Relaxed structures: CoPd

Films of CoPd with (11-20) faces were cut to different thicknesses. Each has the bulk's composition, and bare surfaces. The in-plane lattice was held at the bulk's, and all atoms relaxed.

The (11-20) surface of CoPd (P-6m2), 9.3 Å film, spin-polarized, relaxed in PBEsol (VASP):
14
Lattice="4.1862 0 0 0 4.5937 0 0 0 20.9474" pbc="T T F"
Pd 2.093 0.794 6.424
Co 0 2.101 6.933
Pd 2.093 3.116 7.742
Co 0 4.56 7.918
Pd 2.093 0.815 9.123
Co 0 2.34 9.215
Co 0 0.05 10.474
Pd 2.093 3.124 10.474
Co 0 2.34 11.733
Pd 2.093 0.815 11.825
Co 0 4.56 13.029
Pd 2.093 3.116 13.205
Co 0 2.101 14.015
Pd 2.093 0.794 14.523
